Relaxed structures: SiO2

The crystal structure of SiO2 was changed from P3221 to P41212 or P6222. The composition was held, and the atoms and the lattice relaxed within each structure's symmetry.

SiO2 (P6222), unstable to distortion according to a learned potential, relaxed in RPBE (ABINIT):
{"group": "P6_222", "cell": {"a": 5.118, "c": 5.595}, "sites": [["O", "6j", 0.2088, 0.4175, 0.5], ["Si", "3c", 0, 0.5, "2/3"]]}
